Relaxed structures: InGaSe2

In a sheet of InGaSe2, a fraction x of the Ga atoms was replaced by Al. Every composition used one cell of 12 atoms with 3 of these sites, and the atoms and the in-plane lattice relaxed.

A sheet of In3AlGa2Se6, relaxed in PBEsol:
12
Lattice="0 -6.6847 0 5.7891 3.3423 0 0 0 18.0944" pbc="T T F"
Se 1.93 -5.555 6.498
Se 3.873 -2.236 6.498
Se 5.775 1.106 6.498
Al 1.93 -1.114 7.519
Ga 0 -4.456 7.669
Ga 3.859 2.228 7.669
In 1.93 -1.114 10.168
In 0 -4.456 10.281
In 3.859 2.228 10.281
Se 0.025 -2.214 11.6
Se 3.835 -2.214 11.6
Se 1.93 1.086 11.6

A sheet of In3Al2GaSe6, relaxed in PBEsol:
12
Lattice="0 -6.6778 0 5.7831 3.3389 0 0 0 18.0623" pbc="T T F"
Se 3.855 -2.241 6.476
Se 1.941 1.121 6.476
Se 5.77 1.121 6.476
Al 0 -4.452 7.538
Al 1.928 -1.113 7.538
Ga 3.855 2.226 7.701
In 0 -4.452 10.19
In 1.928 -1.113 10.19
In 3.855 2.226 10.324
Se 0.029 -2.243 11.594
Se 3.855 -2.193 11.594
Se 1.899 1.096 11.594

A sheet of InAlSe2, relaxed in PBEsol:
12
Lattice="0 -6.666 0 5.7729 3.333 0 0 0 18.0301" pbc="T T F"
Se 0 -2.222 6.453
Se 3.849 -2.222 6.453
Se 1.924 1.111 6.453
Al 0 -4.444 7.568
Al 1.924 -1.111 7.568
Al 3.849 2.222 7.568
In 0 -4.444 10.224
In 1.924 -1.111 10.224
In 3.849 2.222 10.224
Se 0 -2.222 11.59
Se 3.849 -2.222 11.59
Se 1.924 1.111 11.59
